Crystal record: Cu6AlGe (Pmm2)

This crystal was derived from Cu6AlSn (Pmm2; itself made from Ag3Sn by substitution) by replacing Sn by Ge.

We optimised the atoms and lattice with plane-wave PBEsol in our DFT code, keeping the symmetry. For comparison we relaxed it with the machine-learned potential SevenNet-l3i5.

Computing times, on virtual CPUs of a shared Intel Xeon (Granite Rapids) server
Method | k-points | One run
PBEsol (our DFT code) | 9×7×8 | 2.4 min on 2 CPUs
SCAN (VASP) | 9×7×8 | not given
SevenNet-l3i5 | n/a | 1.7 s on 1 CPU
One run is the wall time to compute the 8-atom cell from scratch, at fixed geometry with those k-points, plus any analysis of its bands, orbitals and charges, which differs between methods.

The density of states is a broadened average over interpolated bands, and can be 20% or more from the value at the Fermi level itself.

The crystal is orthorhombic (Pmm2). Its primitive cell in POSCAR format:
Cu6AlGe
1.0
-4.1637 0 0
0 5.1697 0
0 0 -4.4905
Al Cu Ge
1 6 1
Direct
0.5 0.5 0.328
0.5 0 0.3334
0 0.5 0.669
0 0.2521 0.1659
0.5 0.2495 0.8358
0 0.7479 0.1659
0.5 0.7505 0.8358
0 0 0.6661

At 0 K, SevenNet-l3i5 finds no imaginary vibration in a supercell of 64 atoms.

Property | PBEsol | SevenNet-l3i5
Formation energy (eV/atom) | −0.117 | −0.110
Volume per atom (Å³) | 12.08 | 12.58
Bulk modulus (GPa) | n/a | 136
Density of states at E_F (states/eV per atom) | 0.28 | n/a

It has no band gap in PBEsol.